Computed properties of CoAl3 (P4/mmm)

The starting structure is that of CuAl3 (P4/mmm), with Cu replaced by Co.

Structure relaxed by PBE in the program VASP. Relaxed separately: the machine-learned potential PET-OMat-S, r2SCAN (VASP) and RPBE (GPAW).

Computing times, on virtual CPUs of a shared server
Method | k-points | One run
PBE (VASP) | 13×13×5 | not given
RPBE (GPAW) | 13×13×5 | 51 s on 2 CPUs
r2SCAN (VASP) | 13×13×5 | not given
PET-OMat-S | n/a | under 1 s on 1 CPU
One run is the wall time to compute the 4-atom cell from scratch, at fixed geometry with those k-points, plus any analysis of its bands, orbitals and charges, which differs between methods.

The density of states is a broadened average over interpolated bands, and can be 20% or more from the value at the Fermi level itself. The properties listed below are for a state with no moment on Co. The Fermi velocity is from interpolated bands, which at times puts it 10 to 20% too low.

The crystal is tetragonal (P4/mmm). Its primitive cell in extended XYZ format, in Å:
4
Lattice="2.7542 0 0 0 0 -2.7542 0 7.4802 0" pbc="T T T"
Al 0 3.74 0
Al 1.377 1.528 -1.377
Al 1.377 5.952 -1.377
Co 0 0 0

Formation energy (eV/atom): PBE gives −0.273, PET-OMat-S gives −0.271, r2SCAN gives −0.241, RPBE gives −0.249
Volume per atom (Å³): PBE gives 14.19, PET-OMat-S gives 14.23, r2SCAN gives 13.73, RPBE gives 14.54
Bulk modulus (GPa): PBE gives 106
Density of states at E_F (states/eV per atom): PBE gives 0.45, r2SCAN gives 0.40, RPBE gives 0.46
Shear modulus (GPa): PBE gives 28
Highest phonon at Γ (cm⁻¹): PBE gives 308, PET-OMat-S gives 297, RPBE gives 304
Mean Fermi velocity (10⁵ m/s): PBE gives 5.8, r2SCAN gives 6.1, RPBE gives 5.7

It has no band gap in PBE, and the states at the Fermi level are mainly Co d.

At 0 K, PBE finds no imaginary vibration at the zone centre, though PET-OMat-S finds it unstable against strain.